Au6P3Te2Se (Cm)

This crystal was derived from Au2SbTe (R3m) by replacing 33.3% of the Te by Se in an ordered pattern, then replacing Sb by P.

Structure relaxed by PBEsol in our DFT code. Relaxed separately: r2SCAN (our DFT code).

Computing times, on virtual CPUs of a shared AMD EPYC server
Method | k-points | One run
PBEsol (our DFT code) | 5×5×5 | 2 min on 1 CPU
r2SCAN (our DFT code) | 5×5×5 | 91 s on 1 CPU
One run is the wall time to compute the 12-atom cell from scratch, at fixed geometry with those k-points, plus any analysis of its bands, orbitals and charges, which differs between methods.

PBEsol: This metal's shear constants change too much with the k-mesh or smearing to give. The formation energy's elemental references include orthorhombic P. The density of states is a broadened average over interpolated bands, and can be 20% or more from the value at the Fermi level itself.

The crystal is monoclinic (Cm). Its primitive cell in POSCAR format:
Au6P3Te2Se
1.0
0 2.4695 -6.0164
0 -7.3617 0.0271
-5.4047 -3.6809 0.0136
P Se Te Au
3 1 2 6
Direct
0.6071 0.148 0.6667
0.5603 0.4751 0.9861
0.5603 0.7945 0.3472
0.2688 0.4784 0.6667
0.2397 0.7963 0.0067
0.2397 0.1364 0.3266
0.994 0.0242 0.992
0.994 0.3495 0.3414
0.0135 0.6746 0.6667
0.733 0.233 0.9983
0.733 0.5646 0.335
0.7483 0.8893 0.6667

Property | Method and value
Formation energy (eV/atom) | PBEsol gives 0.072, r2SCAN gives 0.102
Volume per atom (Å³) | PBEsol gives 19.92, r2SCAN gives 21.87
Bulk modulus (GPa) | PBEsol gives 77
Density of states within 0.4 eV of E_F (states/eV per atom) | PBEsol gives 0.40, r2SCAN gives 0.36
Highest phonon at Γ (cm⁻¹) | PBEsol gives 293, r2SCAN gives 310

It has no band gap in PBEsol. N12 in the program VASP has no result, as it relaxes the parent to another structure. The hybrid HSE06 in our DFT code has no result, as it relaxes the parent to another structure.

At 0 K, PBEsol finds no imaginary vibration at the zone centre, though r2SCAN finds it unstable, with imaginary vibration at the zone centre (down to 33i cm⁻¹). In PBEsol it is unstable against its elements.